Crystal record: ScNb2Mg (P4/mmm)

This crystal was derived from ScNb2Al (P4/mmm) by replacing Al by Mg.

Method
Our DFT code relaxed the cell in r2SCAN, with our DFT code's soft PAW datasets, plane waves to 500 eV, Gaussian smearing of 0.1 eV. A copy was also relaxed with the hybrid HSE06 (our DFT code).

Computing times, on virtual CPUs of a shared AMD EPYC server
Method | k-points | One run
r2SCAN (our DFT code) | 9×9×8 | 17 s on 1 CPU
LAK (VASP) | 9×9×8 | not given
HSE06 (our DFT code) | 7×7×7 | 35 s on 2 CPUs
HISS (our DFT code) | 7×7×7 | 37 s on 2 CPUs
PBEsol+DMFT (w2dynamics) | 12×12×10 | not given
One run is the wall time to compute the 4-atom cell from scratch, at fixed geometry with those k-points, plus any analysis of its bands, orbitals and charges, which differs between methods. DMFT's k-points and times are for primitive cells, which can have fewer atoms, and one run covers its bands and all the iterations of its loop.

The plasma energy is the unscreened one, from the bands' slopes on the Fermi surface, which was sampled on a fine grid of its own, and not on the k-mesh. It is not the plasmon's energy, which is shifted by transitions between bands. Among metals that have been measured, Drude fits to optical data mostly come within 10% of such values for simple and noble metals. They are up to about 40% lower for transition metals and their compounds, and lower still for strongly correlated ones. The mean over directions is a root mean square. The product ρλ of resistivity and mean free path follows from the Fermi surface alone, which was sampled on a fine grid of its own, and not on the k-mesh. It assumes one mean free path λ for all electrons, and gives neither ρ nor λ by itself. The smaller it is, the less resistivity a thin film's or wire's surfaces add. As a guide to real films it is rough: among metals that have been measured, fits to resistivity against thickness match it for some, and are larger for most, at times tenfold. The mean over directions is a harmonic one. HSE06 tends to make a metal's bands too wide and its moments too large, so a GGA is often nearer to measurement.

Structure
data_ScNb2Mg
_symmetry_space_group_name_H-M 'P4/mmm'
_symmetry_Int_Tables_number 123
_cell_length_a 4.136
_cell_length_b 4.136
_cell_length_c 4.568
_cell_angle_alpha 90
_cell_angle_beta 90
_cell_angle_gamma 90
loop_
_atom_site_label
_atom_site_fract_x
_atom_site_fract_y
_atom_site_fract_z
Mg1 0.5 0.5 0
Sc1 0 0 0
Nb1 0 0.5 0.5

Properties
Property | r2SCAN | HSE06
Formation energy (eV/atom) | 0.211 | 0.240
Volume per atom (Å³) | 19.53 | 19.45
Drude plasma energy (mean over directions), in eV | 4.26 | n/a
Resistivity times mean free path, ρλ (mean over directions), in 10⁻¹⁶ Ω m² | 11.3 | n/a

It has no band gap in r2SCAN, and the states at the Fermi level are mainly Nb d. It has none in HSE06 or HISS either. Local-orbital optB88-vdW in the program CP2K has no result, as it failed a test of convergence. Dynamical mean-field theory (PBEsol+DMFT in w2dynamics; U = 3 eV and J = 0.48 eV on Nb d) describes the paramagnet at 600 K. Such results depend on U and J. The paramagnet is a Fermi liquid. It has a mass enhancement of 1.1 and no large unscreened d moment.

Stability
At 0 K, r2SCAN finds no imaginary vibration at the zone centre, though PBEsol in our DFT code finds almost no stiffness against one strain. In r2SCAN it is unstable against its elements.